Relaxed structures: TiO2

In TiO2, every Ti atom was replaced by C, Ge or Sn. Each began in the structure of TiO2, and the atoms and the lattice relaxed within its symmetry.

SnO2 (Fd-3m), unstable to distortion according to a learned potential, relaxed in LDA (VASP):
{"group": "Fd-3m", "origin": 2, "cell": {"a": 8.788}, "sites": [["O", "16d", 0, 0, 0.5], ["Sn", "8b", 0.125, 0.125, 0.625]]}

SnO2 (Fd-3m), held on the lattice of TiO2, relaxed in LDA (VASP):
{"group": "Fd-3m", "origin": 2, "cell": {"a": 8.292}, "sites": [["O", "16d", 0, 0, 0.5], ["Sn", "8b", 0.125, 0.125, 0.625]]}
